Crystal record: ZrMnCoPb (F-43m)

ZrMnCoPb was built from TiMnCoSn (F-43m) by replacing Ti by Zr, then replacing Sn by Pb.

Method
Structure relaxed by r2SCAN in our DFT code. Also run on that structure: TM (VASP). Relaxed separately: PBEsol (our DFT code) and the machine-learned potential PET-OMat-S.

Computing times, on virtual CPUs of a shared AMD EPYC server
Method | k-points | One run
r2SCAN (our DFT code) | 10×10×10 | 50 s on 1 CPU
r2SCAN (VASP) | 10×10×10 | not given
PBEsol (our DFT code) | 10×10×10 | 33 s on 1 CPU
TM (VASP) | 10×10×10 | not given
r2SCAN+rVV10 (our DFT code) | 10×10×10 | 36 s on 1 CPU
HSE06 (our DFT code) | 6×6×6 | 85 s on 2 CPUs
RPA@PBEsol (VASP) | n/a | not given
PET-OMat-S | n/a | under 1 s on 1 CPU
PBEsol+DMFT (w2dynamics) | 8×8×8 | not given
One run is the wall time to compute the 4-atom cell from scratch, at fixed geometry with those k-points, plus any analysis of its bands, orbitals and charges, which differs between methods. The RPA's time for a cell covers about twenty starts of its program, on the primitive cell and several k-meshes, which count as one run. DMFT's k-points and times are for primitive cells, which can have fewer atoms, and one run covers its bands and all the iterations of its loop.

r2SCAN tends to overstate a metal's moments. The formation energy's elemental references include antiferromagnetic fcc Mn. TM is Tao and Mo's meta-GGA, which comes from an expansion of the density matrix. The density of states is a broadened average over interpolated bands, and can be 20% or more from the value at the Fermi level itself. Bulk ZrMnCoPb (ZrMnCoPb) was computed with parallel spins. At its relaxed geometry under PBEsol, one antiparallel start ends about 30 meV per magnetic atom lower, so the moment, gap and stability given are not the ground state's. That test may not hold for r2SCAN, which finds much larger moments.

Structure
The crystal is cubic (F-43m). Its primitive cell in POSCAR format:
ZrMnCoPb
1.0
0 3.2573 3.2573
3.2573 0 3.2573
3.2573 3.2573 0
Zr Mn Co Pb
1 1 1 1
Direct
0 0 0
0.75 0.75 0.75
0.25 0.25 0.25
0.5 0.5 0.5

Properties
Property | r2SCAN | PBEsol | PET-OMat-S | TM
Formation energy (eV/atom) | 0.037 | 0.101 | 0.107 | n/a
Spin moment per atom (μB) | 1.13 | 0.91 | n/a | 1.06
Volume per atom (Å³) | 17.28 | 16.28 | 16.10 | n/a
Bulk modulus (GPa) | n/a | n/a | 153 | n/a
Density of states within 0.4 eV of E_F (states/eV per atom) | 0.84 | 1.18 | n/a | 1.03

It has no band gap in r2SCAN, and the states at the Fermi level are mainly Mn d and Co d. Dynamical mean-field theory (PBEsol+DMFT in w2dynamics; U = 7.3 eV and J = 0.88 eV on Co d; U = 6 eV and J = 0.76 eV on Mn d) describes the paramagnet at 600 K. Such results depend on U and J. The paramagnet is a bad metal, in which d electrons of Mn scatter too strongly to form quasiparticles, so it has no mass enhancement. It has unscreened d moments of up to 3.1 μB.

Stability
At 0 K, PET-OMat-S finds no imaginary vibration in a supercell of 32 atoms. In r2SCAN it is unstable against its elements. The RPA's numerical error is about 5 meV per atom in a crystal with a clear gap and 15 in one without (40 in a magnetic metal), or at times three times that, so it doesn't resolve smaller differences. Its formation energies count from magnetic elements whose own energies can be 0.1 to 0.2 eV per atom off. In RPA@PBEsol (VASP), at the r2SCAN geometry and so with some strain energy, this crystal's formation energy from the elements is −0.007 eV/atom.